Relaxed structures: MnCo2Al

In MnCo2Al, one Co atom in 16 was replaced by Ru, Rh or Au. All runs used one cell of 32 atoms, in which the atoms and the lattice relaxed.

Ru substituting for Co in MnCo2Al (Fm-3m), 1 in 16, spin-polarized, relaxed in PBEsol:
{"group": "F-43m", "cell": {"a": 11.292}, "sites": [["Al", "16e", 0.1245, 0.1245, 0.3755], ["Al", "16e", 0.1278, 0.1278, 0.8722], ["Co", "4b", 0, 0, 0.5], ["Co", "4c", 0.25, 0.25, 0.25], ["Co", "4d", 0.25, 0.25, 0.75], ["Co", "24f", 0, 0, 0.25], ["Co", "24g", 0.0006, 0.25, 0.25], ["Mn", "16e", 0.1246, 0.1246, 0.6246], ["Mn", "16e", 0.127, 0.127, 0.127], ["Ru", "4a", 0, 0, 0]]}

Ru substituting for Co in MnCo2Al (Fm-3m), 1 in 16, spin-polarized, relaxed in r2SCAN (doubtful):
{"group": "F-43m", "cell": {"a": 11.371}, "sites": [["Al", "16e", 0.1245, 0.1245, 0.3755], ["Al", "16e", 0.1279, 0.1279, 0.8721], ["Co", "4b", 0, 0, 0.5], ["Co", "4c", 0.25, 0.25, 0.25], ["Co", "4d", 0.25, 0.25, 0.75], ["Co", "24f", 0, 0, 0.25], ["Co", "24g", 0.0006, 0.25, 0.25], ["Mn", "16e", 0.1247, 0.1247, 0.6247], ["Mn", "16e", 0.1273, 0.1273, 0.1273], ["Ru", "4a", 0, 0, 0]]}

Rh substituting for Co in MnCo2Al (Fm-3m), 1 in 16, spin-polarized, relaxed in PBEsol:
{"group": "F-43m", "cell": {"a": 11.298}, "sites": [["Al", "16e", 0.1244, 0.1244, 0.3756], ["Al", "16e", 0.1272, 0.1272, 0.8728], ["Co", "4b", 0, 0, 0.5], ["Co", "4c", 0.25, 0.25, 0.25], ["Co", "4d", 0.25, 0.25, 0.75], ["Co", "24f", 0, 0, 0.2503], ["Co", "24g", 0.0001, 0.25, 0.25], ["Mn", "16e", 0.1248, 0.1248, 0.6248], ["Mn", "16e", 0.128, 0.128, 0.128], ["Rh", "4a", 0, 0, 0]]}

Rh substituting for Co in MnCo2Al (Fm-3m), 1 in 16, spin-polarized, relaxed in r2SCAN:
{"group": "F-43m", "cell": {"a": 11.375}, "sites": [["Al", "16e", 0.1244, 0.1244, 0.3756], ["Al", "16e", 0.1271, 0.1271, 0.8729], ["Co", "4b", 0, 0, 0.5], ["Co", "4c", 0.25, 0.25, 0.25], ["Co", "4d", 0.25, 0.25, 0.75], ["Co", "24f", 0, 0, 0.2504], ["Co", "24g", 0, 0.25, 0.25], ["Mn", "16e", 0.1249, 0.1249, 0.6249], ["Mn", "16e", 0.1281, 0.1281, 0.1281], ["Rh", "4a", 0, 0, 0]]}

Au substituting for Co in MnCo2Al (Fm-3m), 1 in 16, spin-polarized, relaxed in PBEsol:
{"group": "F-43m", "cell": {"a": 11.351}, "sites": [["Al", "16e", 0.124, 0.124, 0.376], ["Al", "16e", 0.1297, 0.1297, 0.8703], ["Au", "4a", 0, 0, 0], ["Co", "4b", 0, 0, 0.5], ["Co", "4c", 0.25, 0.25, 0.25], ["Co", "4d", 0.25, 0.25, 0.75], ["Co", "24f", 0, 0, 0.2499], ["Co", "24g", 0.0002, 0.25, 0.25], ["Mn", "16e", 0.1246, 0.1246, 0.6246], ["Mn", "16e", 0.1302, 0.1302, 0.1302]]}

Au substituting for Co in MnCo2Al (Fm-3m), 1 in 16, spin-polarized, relaxed in r2SCAN:
{"group": "F-43m", "cell": {"a": 11.428}, "sites": [["Al", "16e", 0.124, 0.124, 0.376], ["Al", "16e", 0.1298, 0.1298, 0.8702], ["Au", "4a", 0, 0, 0], ["Co", "4b", 0, 0, 0.5], ["Co", "4c", 0.25, 0.25, 0.25], ["Co", "4d", 0.25, 0.25, 0.75], ["Co", "24f", 0, 0, 0.2499], ["Co", "24g", 0, 0.25, 0.75], ["Mn", "16e", 0.1245, 0.1245, 0.6245], ["Mn", "16e", 0.1303, 0.1303, 0.1303]]}
